Relaxed structures: Be2Ir4GaAl

In Be2Ir4GaAl, one Al atom in 4 was replaced by Si or Ge. All runs used one cell of 32 atoms, in which the atoms and the lattice relaxed.

Be2Ir4GaAl (R-3m), relaxed in PBEsol (Quantum ESPRESSO):
{"group": "R-3m", "cell": {"a": 4.102, "c": 20.118}, "sites": [["Al", "3b", 0, 0, 0.5], ["Be", "6c", 0, 0, 0.2479], ["Ga", "3a", 0, 0, 0], ["Ir", "6c", 0, 0, 0.1252], ["Ir", "6c", 0, 0, 0.3754]]}

Si substituting for Al in Be2Ir4GaAl (R-3m), 1 in 4, relaxed in r2SCAN (VASP):
{"group": "R-3m", "cell": {"a": 8.221, "c": 20.165}, "sites": [["Al", "9e", 0, 0.5, 0], ["Be", "6c", 0, 0, 0.2524], ["Be", "18h", 0.0049, 0.5024, 0.2509], ["Ga", "3b", 0, 0, 0.5], ["Ga", "9d", 0, 0.5, 0.5], ["Ir", "6c", 0, 0, 0.1223], ["Ir", "6c", 0, 0, 0.3744], ["Ir", "18h", 0.0013, 0.5006, 0.8755], ["Ir", "18h", 0.0048, 0.5024, 0.6259], ["Si", "3a", 0, 0, 0]]}

Si substituting for Al in Be2Ir4GaAl (R-3m), 1 in 4, relaxed in PBEsol (Quantum ESPRESSO):
{"group": "R-3m", "cell": {"a": 8.19, "c": 20.091}, "sites": [["Al", "9e", 0, 0.5, 0], ["Be", "6c", 0, 0, 0.2522], ["Be", "18h", 0.0044, 0.5022, 0.2509], ["Ga", "3b", 0, 0, 0.5], ["Ga", "9d", 0, 0.5, 0.5], ["Ir", "6c", 0, 0, 0.1223], ["Ir", "6c", 0, 0, 0.3744], ["Ir", "18h", 0.0014, 0.5007, 0.8755], ["Ir", "18h", 0.0049, 0.5025, 0.6259], ["Si", "3a", 0, 0, 0]]}

Ge substituting for Al in Be2Ir4GaAl (R-3m), 1 in 4, relaxed in r2SCAN (VASP):
{"group": "R-3m", "cell": {"a": 8.242, "c": 20.198}, "sites": [["Al", "9d", 0, 0.5, 0.5], ["Be", "6c", 0, 0, 0.2478], ["Be", "18h", 0.0072, 0.5036, 0.7504], ["Ga", "3a", 0, 0, 0], ["Ga", "9e", 0, 0.5, 0], ["Ge", "3b", 0, 0, 0.5], ["Ir", "6c", 0, 0, 0.1255], ["Ir", "6c", 0, 0, 0.376], ["Ir", "18h", 0.0008, 0.5004, 0.3755], ["Ir", "18h", 0.0012, 0.5006, 0.1255]]}

Ge substituting for Al in Be2Ir4GaAl (R-3m), 1 in 4, relaxed in PBEsol (Quantum ESPRESSO):
{"group": "R-3m", "cell": {"a": 8.211, "c": 20.123}, "sites": [["Al", "9d", 0, 0.5, 0.5], ["Be", "6c", 0, 0, 0.2479], ["Be", "18h", 0.0065, 0.5033, 0.7504], ["Ga", "3a", 0, 0, 0], ["Ga", "9e", 0, 0.5, 0], ["Ge", "3b", 0, 0, 0.5], ["Ir", "6c", 0, 0, 0.1255], ["Ir", "6c", 0, 0, 0.376], ["Ir", "18h", 0.0008, 0.5004, 0.3754], ["Ir", "18h", 0.0013, 0.5006, 0.1255]]}
